Relaxed structures: SrIn2I4

Hydrostatic pressure was applied to SrIn2I4. The atoms and the lattice relaxed at each pressure.

SrIn2I4 (C2/m), relaxed in r2SCAN (our DFT code):
{"group": "C2/m", "cell": {"a": 15.696, "b": 4.784, "c": 10.547, "beta": 128.33}, "sites": [["I", "4i", 0.0786, 0, 0.3669], ["I", "4i", 0.1712, 0.5, 0.0753], ["In", "4i", 0.0884, 0.5, 0.7011], ["Sr", "2a", 0, 0, 0]]}

SrIn2I4 (C2/m), relaxed in AM05 (VASP):
{"group": "C2/m", "cell": {"a": 15.907, "b": 4.753, "c": 10.35, "beta": 127.07}, "sites": [["I", "4i", 0.0654, 0, 0.3623], ["I", "4i", 0.168, 0.5, 0.0761], ["In", "4i", 0.0984, 0.5, 0.7054], ["Sr", "2a", 0, 0, 0]]}

SrIn2I4 (C2/m), relaxed in TM (VASP):
{"group": "C2/m", "cell": {"a": 15.076, "b": 4.705, "c": 10.095, "beta": 126.59}, "sites": [["I", "4i", 0.0793, 0, 0.3752], ["I", "4i", 0.1761, 0.5, 0.0786], ["In", "4i", 0.1015, 0.5, 0.6933], ["Sr", "2a", 0, 0, 0]]}

SrIn2I4 (C2/m), relaxed in HSE06 (our DFT code):
{"group": "C2/m", "cell": {"a": 16.028, "b": 4.79, "c": 10.424, "beta": 125.24}, "sites": [["I", "4i", 0.0583, 0, 0.3544], ["I", "4i", 0.1651, 0.5, 0.0742], ["In", "4i", 0.1058, 0.5, 0.7093], ["Sr", "2a", 0, 0, 0]]}

SrIn2I4 (C2/m), relaxed in LDA (SIESTA):
{"group": "C2/m", "cell": {"a": 14.716, "b": 4.633, "c": 9.924, "beta": 127.56}, "sites": [["I", "4i", 0.0886, 0, 0.3823], ["I", "4i", 0.1793, 0.5, 0.0848], ["In", "4i", 0.0954, 0.5, 0.6956], ["Sr", "2a", 0, 0, 0]]}

SrIn2I4 (C2/m), at 1 GPa, relaxed in r2SCAN (our DFT code):
{"group": "C2/m", "cell": {"a": 15.098, "b": 4.715, "c": 10.282, "beta": 128.56}, "sites": [["I", "4i", 0.088, 0, 0.3769], ["I", "4i", 0.1774, 0.5, 0.0815], ["In", "4i", 0.0891, 0.5, 0.6974], ["Sr", "2a", 0, 0, 0]]}

SrIn2I4 (C2/m), at 1 GPa, relaxed in PBEsol (our DFT code):
{"group": "C2/m", "cell": {"a": 14.683, "b": 4.628, "c": 9.879, "beta": 127.26}, "sites": [["I", "4i", 0.0863, 0, 0.3821], ["I", "4i", 0.1798, 0.5, 0.0848], ["In", "4i", 0.0989, 0.5, 0.695], ["Sr", "2a", 0, 0, 0]]}

SrIn2I4 (C2/m), at 1 GPa, relaxed in AM05 (VASP):
{"group": "C2/m", "cell": {"a": 15.115, "b": 4.665, "c": 10.05, "beta": 127.64}, "sites": [["I", "4i", 0.0798, 0, 0.3766], ["I", "4i", 0.1766, 0.5, 0.0825], ["In", "4i", 0.0983, 0.5, 0.6977], ["Sr", "2a", 0, 0, 0]]}

SrIn2I4 (C2/m), at 1 GPa, relaxed in r2SCAN+SOC (our DFT code):
{"group": "C2/m", "cell": {"a": 15.106, "b": 4.713, "c": 10.292, "beta": 128.65}, "sites": [["I", "4i", 0.0886, 0, 0.3772], ["I", "4i", 0.1775, 0.5, 0.0816], ["In", "4i", 0.0882, 0.5, 0.6973], ["Sr", "2a", 0, 0, 0]]}

SrIn2I4 (C2/m), at 1 GPa, relaxed in TM (VASP):
{"group": "C2/m", "cell": {"a": 14.416, "b": 4.689, "c": 9.841, "beta": 125.93}, "sites": [["I", "4i", 0.0882, 0, 0.3827], ["I", "4i", 0.1803, 0.5, 0.0828], ["In", "4i", 0.1021, 0.5, 0.6896], ["Sr", "2a", 0, 0, 0]]}

SrIn2I4 (C2/m), at 1 GPa, relaxed in HSE06 (our DFT code):
{"group": "C2/m", "cell": {"a": 15.212, "b": 4.724, "c": 10.197, "beta": 127.43}, "sites": [["I", "4i", 0.0801, 0, 0.3728], ["I", "4i", 0.1749, 0.5, 0.0812], ["In", "4i", 0.0975, 0.5, 0.6996], ["Sr", "2a", 0, 0, 0]]}

SrIn2I4 (C2/m), at 1 GPa, relaxed in LDA (SIESTA):
{"group": "C2/m", "cell": {"a": 14.143, "b": 4.618, "c": 9.705, "beta": 126.63}, "sites": [["I", "4i", 0.0965, 0, 0.3881], ["I", "4i", 0.1827, 0.5, 0.0883], ["In", "4i", 0.095, 0.5, 0.6929], ["Sr", "2a", 0, 0, 0]]}

SrIn2I4 (C2/m), at 2 GPa, relaxed in r2SCAN (our DFT code):
{"group": "C2/m", "cell": {"a": 14.651, "b": 4.674, "c": 10.053, "beta": 127.99}, "sites": [["I", "4i", 0.0927, 0, 0.3823], ["I", "4i", 0.1805, 0.5, 0.0848], ["In", "4i", 0.091, 0.5, 0.6952], ["Sr", "2a", 0, 0, 0]]}

SrIn2I4 (C2/m), at 2 GPa, relaxed in PBEsol (our DFT code):
{"group": "C2/m", "cell": {"a": 14.06, "b": 4.626, "c": 9.634, "beta": 126.01}, "sites": [["I", "4i", 0.0932, 0, 0.3875], ["I", "4i", 0.1827, 0.5, 0.0876], ["In", "4i", 0.1005, 0.5, 0.6915], ["Sr", "2a", 0, 0, 0]]}

SrIn2I4 (C2/m), at 2 GPa, relaxed in AM05 (VASP):
{"group": "C2/m", "cell": {"a": 14.573, "b": 4.616, "c": 9.822, "beta": 127.06}, "sites": [["I", "4i", 0.088, 0, 0.3839], ["I", "4i", 0.1805, 0.5, 0.0856], ["In", "4i", 0.0988, 0.5, 0.6943], ["Sr", "2a", 0, 0, 0]]}

SrIn2I4 (C2/m), at 2 GPa, relaxed in r2SCAN+SOC (our DFT code):
{"group": "C2/m", "cell": {"a": 14.663, "b": 4.671, "c": 10.066, "beta": 128.1}, "sites": [["I", "4i", 0.0934, 0, 0.3826], ["I", "4i", 0.1807, 0.5, 0.0849], ["In", "4i", 0.09, 0.5, 0.6952], ["Sr", "2a", 0, 0, 0]]}

SrIn2I4 (C2/m), at 2 GPa, relaxed in HSE06 (our DFT code):
{"group": "C2/m", "cell": {"a": 14.648, "b": 4.678, "c": 9.923, "beta": 126.57}, "sites": [["I", "4i", 0.0866, 0, 0.3799], ["I", "4i", 0.1786, 0.5, 0.0838], ["In", "4i", 0.1005, 0.5, 0.6947], ["Sr", "2a", 0, 0, 0]]}

SrIn2I4 (C2/m), at 4 GPa, relaxed in r2SCAN (our DFT code):
{"group": "C2/m", "cell": {"a": 11.913, "b": 4.994, "c": 9.271, "beta": 117.81}, "sites": [["I", "4i", 0.0991, 0, 0.383], ["I", "4i", 0.194, 0.5, 0.1039], ["In", "4i", 0.1384, 0.5, 0.6449], ["Sr", "2a", 0, 0, 0]]}

SrIn2I4 (C2/m), at 4 GPa, relaxed in PBEsol (our DFT code):
{"group": "C2/m", "cell": {"a": 11.134, "b": 5.095, "c": 8.754, "beta": 115.03}, "sites": [["I", "4i", 0.1079, 0, 0.3945], ["I", "4i", 0.1964, 0.5, 0.1077], ["In", "4i", 0.1271, 0.5, 0.6636], ["Sr", "2a", 0, 0, 0]]}

SrIn2I4 (C2/m), at 4 GPa, relaxed in AM05 (VASP):
{"group": "C2/m", "cell": {"a": 11.426, "b": 5.055, "c": 8.923, "beta": 116.09}, "sites": [["I", "4i", 0.1041, 0, 0.391], ["I", "4i", 0.1952, 0.5, 0.1051], ["In", "4i", 0.1324, 0.5, 0.6569], ["Sr", "2a", 0, 0, 0]]}

SrIn2I4 (C2/m), at 4 GPa, relaxed in r2SCAN+SOC (our DFT code):
{"group": "C2/m", "cell": {"a": 11.891, "b": 5.001, "c": 9.262, "beta": 117.74}, "sites": [["I", "4i", 0.0994, 0, 0.3833], ["I", "4i", 0.1941, 0.5, 0.104], ["In", "4i", 0.1382, 0.5, 0.6451], ["Sr", "2a", 0, 0, 0]]}

SrIn2I4 (C2/m), at 4 GPa, relaxed in HSE06 (our DFT code):
{"group": "C2/m", "cell": {"a": 11.869, "b": 4.997, "c": 9.195, "beta": 117.07}, "sites": [["I", "4i", 0.0993, 0, 0.3838], ["I", "4i", 0.1925, 0.5, 0.1023], ["In", "4i", 0.1378, 0.5, 0.6497], ["Sr", "2a", 0, 0, 0]]}
